Relaxed structures: TiNb2MoS8

Hydrostatic pressure was applied to TiNb2MoS8. The atoms and the lattice relaxed at each pressure.

TiNb2MoS8 (Imm2), at 0.5 GPa, relaxed in r2SCAN+D3(BJ) (VASP):
{"group": "Imm2", "cell": {"a": 3.27, "b": 24.048, "c": 5.724}, "sites": [["Mo", "2b", 0, 0.5, 0.3352], ["Nb", "4d", 0, 0.25, 0.6658], ["S", "4d", 0, 0.0625, 0.6716], ["S", "4d", 0, 0.185, 0.3331], ["S", "4d", 0, 0.315, 0.3333], ["S", "4d", 0, 0.437, 0.6654], ["Ti", "2a", 0, 0, 0.3263]]}

TiNb2MoS8 (Imm2), at 0.5 GPa, relaxed in rev-vdW-DF2 (VASP):
{"group": "Imm2", "cell": {"a": 3.264, "b": 23.958, "c": 5.71}, "sites": [["Mo", "2b", 0, 0.5, 0.3341], ["Nb", "4d", 0, 0.25, 0.666], ["S", "4d", 0, 0.0634, 0.6709], ["S", "4d", 0, 0.1841, 0.3334], ["S", "4d", 0, 0.316, 0.3337], ["S", "4d", 0, 0.4363, 0.6651], ["Ti", "2a", 0, 0, 0.3277]]}

TiNb2MoS8 (Imm2), at 1 GPa, relaxed in r2SCAN+D3(BJ) (VASP):
{"group": "Imm2", "cell": {"a": 3.266, "b": 23.867, "c": 5.715}, "sites": [["Mo", "2b", 0, 0.5, 0.3349], ["Nb", "4d", 0, 0.25, 0.6658], ["S", "4d", 0, 0.0629, 0.6714], ["S", "4d", 0, 0.1845, 0.3332], ["S", "4d", 0, 0.3156, 0.3334], ["S", "4d", 0, 0.4366, 0.6653], ["Ti", "2a", 0, 0, 0.3267]]}

TiNb2MoS8 (Imm2), at 1 GPa, relaxed in rev-vdW-DF2 (VASP):
{"group": "Imm2", "cell": {"a": 3.26, "b": 23.791, "c": 5.701}, "sites": [["Mo", "2b", 0, 0.5, 0.3339], ["Nb", "4d", 0, 0.25, 0.6661], ["S", "4d", 0, 0.0638, 0.6708], ["S", "4d", 0, 0.1837, 0.3335], ["S", "4d", 0, 0.3165, 0.3338], ["S", "4d", 0, 0.4359, 0.665], ["Ti", "2a", 0, 0, 0.3277]]}

TiNb2MoS8 (Imm2), at 1.5 GPa, relaxed in r2SCAN+D3(BJ) (VASP):
{"group": "Imm2", "cell": {"a": 3.261, "b": 23.71, "c": 5.706}, "sites": [["Mo", "2b", 0, 0.5, 0.3351], ["Nb", "4d", 0, 0.25, 0.6658], ["S", "4d", 0, 0.0633, 0.6713], ["S", "4d", 0, 0.1841, 0.3332], ["S", "4d", 0, 0.316, 0.3335], ["S", "4d", 0, 0.4362, 0.6655], ["Ti", "2a", 0, 0, 0.3264]]}

TiNb2MoS8 (Imm2), at 1.5 GPa, relaxed in rev-vdW-DF2 (VASP):
{"group": "Imm2", "cell": {"a": 3.255, "b": 23.642, "c": 5.691}, "sites": [["Mo", "2b", 0, 0.5, 0.334], ["Nb", "4d", 0, 0.25, 0.666], ["S", "4d", 0, 0.0642, 0.6708], ["S", "4d", 0, 0.1832, 0.3334], ["S", "4d", 0, 0.3169, 0.3337], ["S", "4d", 0, 0.4355, 0.6652], ["Ti", "2a", 0, 0, 0.3278]]}
